Trigonal Sr5V3Mn2O15 from first principles

The starting structure is that of BaVO3 (P-3m1), with the V on one of its sites replaced by Mn, and Ba replaced by Sr.

VASP relaxed the atoms and the lattice in PBE+U, with PBE PAW potentials (O, V_pv, Mn_pv, Sr_sv), a 520 eV cutoff, Gaussian smearing of 0.05 eV, U = 3.25 eV on V d, U = 3.9 eV on Mn d and 5×5×2 k-points along the computed cell's own vectors. r2SCAN was run once at that geometry, with no U, from the same starting spins. The spins are collinear and spin–orbit coupling is left out, so no moment has an orbital part. An atom's moment is the part within a sphere round it, so the atoms' moments needn't add up to the cell's. In a test, such moments on V to Ni lay typically 0.2 to 0.4 μB from measured ordered moments. In a test, a search of spin orders like the one below ended with antiparallel spins for three in four known antiferromagnets, and with parallel ones for seven in eight ferromagnets.

Computing times, on virtual CPUs of a shared Intel Xeon server
Method | k-points | Work | Runs | Total CPU time
PBE+U (VASP) | 5×5×2 | 1 cell of 25 atoms, relaxed | 9 | 5.4 h
r2SCAN (VASP) | 5×5×2 | 1 cell of 25 atoms, fixed geometry | 1 | 54 min
A total includes any relaxation, mostly from another method's geometry, and further runs for band edges, spin states, other properties or references, whose cells and meshes can differ.

In a metal, r2SCAN tends to overstate moments. The PBE+U formation energy is against the pure elements, each relaxed by the same method but with no U on V or Mn. It includes the fitted corrections of Wang et al. (2021) that the Materials Project uses: −0.687 eV for each O, −1.700 eV for each V and −1.668 eV for each Mn. In a test on known compounds, such values lay typically 0.05 eV per atom from measured enthalpies, and over 0.18 in one case of ten. It doesn't show whether the crystal is stable against other compounds.

The crystal is trigonal (P-3m1). Its 25-atom cell in POSCAR format:
Sr5V3Mn2O15
1.0
5.6123 0 0
-2.8061 4.8604 0
0 0 11.5836
O V Mn Sr
15 3 2 5
Direct
0.8431 0.1569 0.3974
0.8431 0.6862 0.3974
0.3138 0.1569 0.3974
0.6862 0.8431 0.6026
0.1569 0.3138 0.6026
0.1569 0.8431 0.6026
0.8381 0.1619 0.7964
0.8381 0.6763 0.7964
0.3237 0.1619 0.7964
0.6763 0.8381 0.2036
0.5 0 0
0 0.5 0
0.1619 0.3237 0.2036
0.1619 0.8381 0.2036
0.5 0.5 0
0 0 0.5
0 0 0.2789
0 0 0.7211
0.6667 0.3333 0.9087
0.3333 0.6667 0.0913
0.6667 0.3333 0.5862
0.3333 0.6667 0.4138
0.6667 0.3333 0.2093
0.3333 0.6667 0.7907
0 0 0

Spin moments in μB, in the same order of atoms:
PBE+U: 0.01 0.01 0.01 0.01 0.01 0.01 −0.01 −0.01 −0.01 −0.01 −0.08 −0.08 −0.01 −0.01 −0.08 0.76 0.14 0.14 3.96 3.96 0.00 0.00 0.00 0.00 0.00
r2SCAN: 0.01 0.01 0.01 0.01 0.01 0.01 0.00 0.00 0.00 0.00 0.00 0.00 0.00 0.00 0.00 0.51 0.28 0.28 3.75 3.75 0.00 0.00 0.00 0.00 0.00

Net spin moment of the 25-atom cell: PBE+U gives 9.00 μB, r2SCAN gives 9.01 μB
Formation energy: PBE+U gives −2.741 eV/atom
Volume: PBE+U gives 12.64 Å³ per atom

In PBE+U the state given has parallel spins, and no gap or one of under 0.1 eV. Its spins started with sizes of 3 μB on V and 5 μB on Mn. The crystal was first relaxed from a start with parallel spins, and two other patterns of signs were then tried at that geometry. The first state is the one given. The nearest other had antiparallel spins that don't cancel, with a net moment of 7.03 μB for this cell, and lay 2 meV per atom of Mn or V above it. So small a difference leaves the true order open. The relaxation kept the symmetry of the atoms and their starting spins. Any distortions of under 0.02 Å were then averaged out.